Relaxed structures: IrO2

Films of IrO2 with (001) faces were cut to different thicknesses. Each has the bulk's composition, and bare surfaces. The in-plane lattice was held at the bulk's, and all atoms relaxed.

The (001) surface of IrO2 (P42/mnm), 4.7 Å film, relaxed in PBEsol (GPAW):
9
Lattice="4.4671 0 0 0 4.4671 0 0 0 16.1646" pbc="T T F"
Ir 0 0 6.54
O 1.321 1.321 6.562
O 3.146 3.146 6.562
O 3.612 0.856 8.082
Ir 2.234 2.234 8.082
O 0.856 3.612 8.082
Ir 0 0 9.624
O 1.321 1.321 9.603
O 3.146 3.146 9.603

The (001) surface of IrO2 (P42/mnm), 6.3 Å film, relaxed in PBEsol (GPAW):
12
Lattice="4.4671 0 0 0 4.4671 0 0 0 17.7469" pbc="T T F"
O 1.317 1.317 6.478
O 3.15 3.15 6.478
Ir 0 0 6.693
Ir 2.234 2.234 7.925
O 3.593 0.874 8.155
O 0.874 3.593 8.155
O 1.36 1.36 9.591
O 3.107 3.107 9.591
Ir 0 0 9.822
Ir 2.234 2.234 11.054
O 3.551 0.917 11.269
O 0.917 3.551 11.269

The (001) surface of IrO2 (P42/mnm), 7.9 Å film, relaxed in PBEsol (GPAW):
15
Lattice="4.4671 0 0 0 4.4671 0 0 0 19.3293" pbc="T T F"
O 1.327 1.327 6.512
O 3.141 3.141 6.512
Ir 0 0 6.652
Ir 2.234 2.234 8.011
O 3.595 0.872 8.128
O 0.872 3.595 8.128
Ir 0 0 9.665
O 1.383 1.383 9.665
O 3.084 3.084 9.665
O 3.595 0.872 11.201
O 0.872 3.595 11.201
Ir 2.234 2.234 11.318
Ir 0 0 12.678
O 1.327 1.327 12.817
O 3.141 3.141 12.817
